Sr2Pt3O8 (R-3m)

Sr2Pt3O8 was modelled from Ca2Pt3O8 (R-3m) by replacing Ca by Sr.

Method
Quantum ESPRESSO relaxed the cell in PBE, with GBRV 1.5 ultrasoft PBE pseudopotentials, cutoffs of 45 Ry for the orbitals and 360 Ry for the density, and Gaussian smearing of 0.02 eV. That geometry also served for the hybrid PBE0@PBE (GPAW). A copy was also relaxed with the machine-learned potential SevenNet-0.

Computing times, on virtual CPUs of a shared server
Method | k-points | One run
PBE (Quantum ESPRESSO) | 5×5×5 | 5 min on 4 CPUs
PBE0@PBE (GPAW) | 3×3×3 | not given
SevenNet-0 | n/a | under 1 s on 1 CPU
One run is the wall time to compute the 13-atom cell from scratch, at fixed geometry with those k-points, plus any analysis of its bands, orbitals and charges, which differs between methods.

Spin-orbit coupling is left out of the properties listed below, though the crystal holds Pt. In PBE, the conduction edge lies off the points of symmetry and was only roughly located, which at times puts the electron mass 10% or more off.

Structure
data_Sr2Pt3O8
_symmetry_space_group_name_H-M 'R-3m'
_symmetry_Int_Tables_number 166
_cell_length_a 6.395
_cell_length_b 6.395
_cell_length_c 16.162
_cell_angle_alpha 90
_cell_angle_beta 90
_cell_angle_gamma 120
loop_
_atom_site_label
_atom_site_fract_x
_atom_site_fract_y
_atom_site_fract_z
O1 0 0 0.3917
O2 0.373 0.1865 0.0664
Sr1 0 0 0.1433
Pt1 0 0.5 0

Sr has 6 O at 2.41 to 2.58 Å; Pt has 6 O at 2.05 to 2.07 Å.

Properties
Band gap (eV): PBE gives 0.58, PBE0@PBE gives 3.00
Formation energy (eV/atom): PBE gives −1.337, SevenNet-0 gives −1.335
Volume per atom (Å³): PBE gives 14.68, SevenNet-0 gives 14.68
Bulk modulus (GPa): SevenNet-0 gives 123
Harmonic-mean electron mass (m_e): PBE gives 2.079
Harmonic-mean hole mass (m_e): PBE gives 2.21

In PBE the gap is indirect; the valence edge is mainly O p and Pt d; the conduction edge is mainly Pt d and O p.

Stability
At 0 K, SevenNet-0 finds no imaginary vibration at the zone centre.